Relaxed structures: TiTaGe

In TiTaGe, one Ti atom in 9 was replaced by Zr or Nb. All runs used one cell of 27 atoms, in which the atoms and the lattice relaxed.

TiTaGe (P31m), relaxed in r2SCAN (our DFT code):
{"group": "P31m", "cell": {"a": 6.865, "c": 3.586}, "sites": [["Ge", "1a", 0, 0, 0.4999], ["Ge", "2b", "1/3", "2/3", 0.0001], ["Ta", "3c", 0, 0.5852, 0.5001], ["Ti", "3c", 0, 0.2545, 0.9999]]}

TiTaGe (P31m), relaxed in PBEsol (our DFT code):
{"group": "P31m", "cell": {"a": 6.828, "c": 3.557}, "sites": [["Ge", "1a", 0, 0, 0.5003], ["Ge", "2b", "1/3", "2/3", 0.9998], ["Ta", "3c", 0, 0.4143, 0.4997], ["Ti", "3c", 0, 0.7452, 0.0003]]}

TiTaGe (P31m), relaxed in BEEF-vdW (VASP):
{"group": "P31m", "cell": {"a": 6.901, "c": 3.599}, "sites": [["Ge", "1a", 0, 0, 0.4997], ["Ge", "2b", "1/3", "2/3", 0.0002], ["Ta", "3c", 0, 0.5858, 0.5002], ["Ti", "3c", 0, 0.2548, 0.9998]]}

TiTaGe (P31m), relaxed in r2SCAN+SOC (our DFT code):
{"group": "P31m", "cell": {"a": 6.863, "c": 3.586}, "sites": [["Ge", "1a", 0, 0, 0.4999], ["Ge", "2b", "1/3", "2/3", 0.0001], ["Ta", "3c", 0, 0.5854, 0.5001], ["Ti", "3c", 0, 0.2545, 0.9999]]}

TiTaGe (started in P31m), relaxed in HSE06 (our DFT code):
{"group": "P-62m", "cell": {"a": 6.83, "c": 3.599}, "sites": [["Ge", "1b", 0, 0, 0.5], ["Ge", "2c", "1/3", "2/3", 0], ["Ta", "3g", 0, 0.585, 0.5], ["Ti", "3f", 0, 0.2531, 0]]}

Zr substituting for Ti in TiTaGe (P31m), 1 in 9, relaxed in r2SCAN (our DFT code):
27
Lattice="-6.9388 0 -3.5898 3.4692 5.9685 -3.5894 3.4692 -5.9685 -3.5894" pbc="T T T"
Ge -0.111 0 -8.938
Ge 0.056 -3.942 -7.177
Ge -3.471 -1.987 -7.176
Ge 3.467 -1.977 -7.178
Ti 1.752 0 -7.215
Ge -3.471 1.987 -7.176
Ge 3.467 1.977 -7.178
Ge 0.056 3.942 -7.177
Ti -0.905 -1.534 -7.144
Ti -0.905 1.534 -7.144
Ta -2.008 -3.491 -5.382
Ta 1.462 -2.461 -5.379
Ta -2.827 0 -5.402
Ge 0.036 0 -5.389
Ta 4.031 0 -5.379
Ta 1.462 2.461 -5.379
Ta -2.008 3.491 -5.382
Ti 2.557 -4.436 -3.592
Ti -0.868 -1.537 -3.627
Zr -5.184 0 -3.587
Ti 1.763 0 -3.562
Ti -0.868 1.537 -3.627
Ti 2.557 4.436 -3.592
Ta 1.445 -2.501 -1.8
Ta -2.849 0 -1.778
Ge -0.083 0 -1.833
Ta 1.445 2.501 -1.8

Zr substituting for Ti in TiTaGe (P31m), 1 in 9, relaxed in PBEsol (our DFT code):
27
Lattice="-6.9008 0 -3.5589 3.4501 5.9379 -3.5584 3.4501 -5.9379 -3.5584" pbc="T T T"
Ge -0.11 0 -8.86
Ti 1.742 0 -7.15
Ge 0.055 -3.923 -7.116
Ge -3.451 -1.976 -7.112
Ge 3.449 -1.965 -7.117
Ti -0.9 -1.53 -7.083
Ti -0.9 1.53 -7.083
Ge -3.451 1.976 -7.112
Ge 3.449 1.965 -7.117
Ge 0.055 3.923 -7.116
Ta -2.81 0 -5.354
Ta -1.999 -3.479 -5.336
Ta 1.452 -2.444 -5.332
Ge 0.029 0 -5.342
Ta 4.015 0 -5.332
Ta 1.452 2.444 -5.332
Ta -1.999 3.479 -5.336
Ti 2.545 -4.411 -3.562
Ti -0.864 -1.533 -3.595
Zr -5.156 0 -3.557
Ti -0.864 1.533 -3.595
Ti 2.545 4.411 -3.562
Ti 1.753 0 -3.534
Ta 1.435 -2.483 -1.783
Ta -2.831 0 -1.765
Ge -0.083 0 -1.819
Ta 1.435 2.483 -1.783

Zr substituting for Ti in TiTaGe (P31m), 1 in 9, relaxed in BEEF-vdW (VASP):
27
Lattice="-6.9741 0 -3.6023 3.4868 6.0018 -3.6019 3.4868 -6.0018 -3.6019" pbc="T T T"
Ge -0.114 0 -8.967
Ge 0.055 -3.966 -7.203
Ge -3.488 -1.998 -7.199
Ge 3.486 -1.987 -7.204
Ti -0.909 -1.546 -7.168
Ti 1.762 0 -7.242
Ti -0.909 1.546 -7.168
Ge -3.488 1.998 -7.199
Ge 3.486 1.987 -7.204
Ge 0.055 3.966 -7.203
Ta -2.021 -3.517 -5.401
Ta 1.468 -2.471 -5.397
Ta -2.836 0 -5.419
Ge 0.037 0 -5.408
Ta 4.055 0 -5.397
Ta 1.468 2.471 -5.397
Ta -2.021 3.517 -5.401
Ti 2.572 -4.459 -3.605
Ti -0.872 -1.548 -3.641
Zr -5.213 0 -3.601
Ti 1.772 0 -3.573
Ti -0.872 1.548 -3.641
Ti 2.572 4.459 -3.605
Ta 1.449 -2.51 -1.805
Ta -2.861 0 -1.786
Ge -0.086 0 -1.842
Ta 1.449 2.51 -1.805

Zr substituting for Ti in TiTaGe (P31m), 1 in 9, relaxed in r2SCAN+SOC (our DFT code):
27
Lattice="-6.9376 0 -3.589 3.4686 5.969 -3.5886 3.4686 -5.969 -3.5886" pbc="T T T"
Ge -0.11 0 -8.936
Ge 0.055 -3.942 -7.175
Ge -3.47 -1.987 -7.174
Ge 3.466 -1.977 -7.177
Ti 1.752 0 -7.214
Ge -3.47 1.987 -7.174
Ge 3.466 1.977 -7.177
Ge 0.055 3.942 -7.175
Ti -0.904 -1.534 -7.143
Ti -0.904 1.534 -7.143
Ta -2.01 -3.493 -5.38
Ta 1.461 -2.459 -5.378
Ta -2.825 0 -5.401
Ge 0.037 0 -5.387
Ta 4.032 0 -5.378
Ta 1.461 2.459 -5.378
Ta -2.01 3.493 -5.38
Ti 2.557 -4.436 -3.591
Ti -0.868 -1.537 -3.626
Zr -5.184 0 -3.587
Ti 1.763 0 -3.561
Ti -0.868 1.537 -3.626
Ti 2.557 4.436 -3.591
Ta 1.443 -2.499 -1.8
Ta -2.847 0 -1.778
Ge -0.083 0 -1.832
Ta 1.443 2.499 -1.8

Zr substituting for Ti in TiTaGe (P31m), 1 in 9, relaxed in HSE06 (our DFT code):
27
Lattice="-6.9045 0 -3.6038 3.4522 5.9336 -3.6038 3.4522 -5.9336 -3.6038" pbc="T T T"
Ge -0.1 0 -8.977
Ge 0.051 -3.916 -7.206
Ge 3.446 -1.969 -7.207
Ti -0.895 -1.507 -7.171
Ti 1.739 0 -7.25
Ti -0.895 1.507 -7.171
Ge 3.446 1.969 -7.207
Ge 0.051 3.916 -7.206
Ta -2.003 -3.468 -5.403
Ta 1.452 -2.453 -5.4
Ta -2.813 0 -5.424
Ge 0.055 0 -5.408
Ta 4.002 0 -5.4
Ta 1.452 2.453 -5.4
Ta -2.003 3.468 -5.403
Ti 2.544 -4.425 -3.607
Ge 3.451 -1.979 -3.602
Ti -0.861 -1.511 -3.641
Zr -5.16 0 -3.601
Ti 1.751 0 -3.57
Ti -0.861 1.511 -3.641
Ge 3.451 1.979 -3.602
Ti 2.544 4.425 -3.607
Ta 1.437 -2.489 -1.809
Ta -2.837 0 -1.784
Ge -0.071 0 -1.837
Ta 1.437 2.489 -1.809

Nb substituting for Ti in TiTaGe (P31m), 1 in 9, relaxed in r2SCAN (our DFT code):
27
Lattice="-6.9124 0 -3.5731 3.4557 5.9621 -3.572 3.4557 -5.9621 -3.572" pbc="T T T"
Ge -0.071 0 -8.935
Ti 1.747 0 -7.196
Ge 0.029 -3.948 -7.148
Ge -3.444 -1.98 -7.143
Ge 3.448 -1.98 -7.143
Ti -0.879 -1.515 -7.132
Ti -0.879 1.515 -7.132
Ge -3.444 1.98 -7.143
Ge 3.448 1.98 -7.143
Ge 0.029 3.948 -7.148
Ta -2.001 -3.501 -5.366
Ta 1.444 -2.473 -5.352
Ge 0.037 0 -5.354
Ta 4.032 0 -5.362
Ta 1.444 2.473 -5.352
Ta -2.001 3.501 -5.366
Ta -2.861 0 -5.346
Ti 2.543 -4.412 -3.573
Ti -0.872 -1.527 -3.584
Nb -5.155 0 -3.575
Ti -0.872 1.527 -3.584
Ti 2.543 4.412 -3.573
Ti 1.759 0 -3.521
Ta 1.45 -2.466 -1.784
Ta -2.871 0 -1.794
Ge -0.066 0 -1.787
Ta 1.45 2.466 -1.784

Nb substituting for Ti in TiTaGe (P31m), 1 in 9, relaxed in PBEsol (our DFT code):
27
Lattice="-6.8771 0 -3.5424 3.438 5.9322 -3.5414 3.438 -5.9322 -3.5414" pbc="T T T"
Ge -0.07 0 -8.855
Ge 0.029 -3.931 -7.087
Ge -3.428 -1.971 -7.081
Ge 3.432 -1.969 -7.081
Ti -0.877 -1.513 -7.071
Ti 1.739 0 -7.131
Ti -0.877 1.513 -7.071
Ge -3.428 1.971 -7.081
Ge 3.432 1.969 -7.081
Ge 0.029 3.931 -7.087
Ta -1.995 -3.489 -5.32
Ta 1.435 -2.454 -5.306
Ta -2.839 0 -5.302
Ge 0.03 0 -5.309
Ta 4.016 0 -5.315
Ta 1.435 2.454 -5.306
Ta -1.995 3.489 -5.32
Ti -0.869 -1.523 -3.554
Ti -0.869 1.523 -3.554
Ti 2.533 -4.391 -3.543
Nb -5.129 0 -3.543
Ti 1.752 0 -3.496
Ti 2.533 4.391 -3.543
Ta 1.438 -2.449 -1.767
Ta -2.849 0 -1.778
Ge -0.064 0 -1.775
Ta 1.438 2.449 -1.767

Nb substituting for Ti in TiTaGe (P31m), 1 in 9, relaxed in BEEF-vdW (VASP):
27
Lattice="-6.9506 0 -3.585 3.4749 5.9948 -3.5841 3.4749 -5.9948 -3.5841" pbc="T T T"
Ge -0.07 0 -8.963
Ge 0.03 -3.97 -7.173
Ge -3.465 -1.991 -7.166
Ge 3.468 -1.991 -7.167
Ti -0.886 -1.527 -7.155
Ti 1.759 0 -7.22
Ti -0.886 1.527 -7.155
Ge -3.465 1.991 -7.166
Ge 3.468 1.991 -7.167
Ge 0.03 3.97 -7.173
Ta -2.016 -3.527 -5.385
Ta 1.45 -2.48 -5.37
Ta -2.868 0 -5.365
Ge 0.038 0 -5.373
Ta 4.059 0 -5.38
Ta 1.45 2.48 -5.37
Ta -2.016 3.527 -5.385
Ti 2.558 -4.437 -3.585
Ti -0.878 -1.537 -3.598
Nb -5.183 0 -3.586
Ti -0.878 1.537 -3.598
Ti 2.558 4.437 -3.585
Ti 1.771 0 -3.534
Ta 1.452 -2.474 -1.789
Ta -2.879 0 -1.8
Ge -0.064 0 -1.795
Ta 1.452 2.474 -1.789

Nb substituting for Ti in TiTaGe (P31m), 1 in 9, relaxed in r2SCAN+SOC (our DFT code):
27
Lattice="-6.9129 0 -3.5713 3.456 5.9626 -3.5704 3.456 -5.9626 -3.5704" pbc="T T T"
Ge -0.069 0 -8.932
Ti 1.748 0 -7.192
Ge 0.03 -3.947 -7.145
Ge -3.445 -1.98 -7.139
Ge 3.448 -1.98 -7.14
Ti -0.88 -1.515 -7.13
Ti -0.88 1.515 -7.13
Ge -3.445 1.98 -7.139
Ge 3.448 1.98 -7.14
Ge 0.03 3.947 -7.145
Ta -2.003 -3.504 -5.364
Ge 0.037 0 -5.352
Ta 4.035 0 -5.36
Ta -2.003 3.504 -5.364
Ta 1.443 -2.469 -5.35
Ta -2.859 0 -5.343
Ta 1.443 2.469 -5.35
Ti 2.543 -4.412 -3.571
Ti -0.872 -1.526 -3.582
Nb -5.153 0 -3.572
Ti -0.872 1.526 -3.582
Ti 2.543 4.412 -3.571
Ti 1.759 0 -3.52
Ta 1.447 -2.464 -1.782
Ta -2.868 0 -1.794
Ge -0.064 0 -1.784
Ta 1.447 2.464 -1.782

Nb substituting for Ti in TiTaGe (P31m), 1 in 9, relaxed in HSE06 (our DFT code):
27
Lattice="-6.8768 0 -3.5869 3.4372 5.9325 -3.5845 3.4372 -5.9325 -3.5845" pbc="T T T"
Ge -0.07 0 -8.969
Ge 0.022 -3.929 -7.174
Ge -3.427 -1.973 -7.169
Ge 3.429 -1.972 -7.17
Ti -0.866 -1.493 -7.152
Ti 1.733 0 -7.232
Ti -0.866 1.493 -7.152
Ge -3.427 1.973 -7.169
Ge 3.429 1.972 -7.17
Ge 0.022 3.929 -7.174
Ta -1.991 -3.475 -5.382
Ta 1.437 -2.47 -5.372
Ta -2.855 0 -5.366
Ge 0.055 0 -5.372
Ta 4.004 0 -5.382
Ta 1.437 2.47 -5.372
Ta -1.991 3.475 -5.382
Ti 2.532 -4.401 -3.585
Ti -0.863 -1.507 -3.602
Nb -5.14 0 -3.59
Ti -0.863 1.507 -3.602
Ti 2.532 4.401 -3.585
Ti 1.746 0 -3.524
Ta 1.441 -2.463 -1.793
Ta -2.865 0 -1.801
Ge -0.067 0 -1.794
Ta 1.441 2.463 -1.793
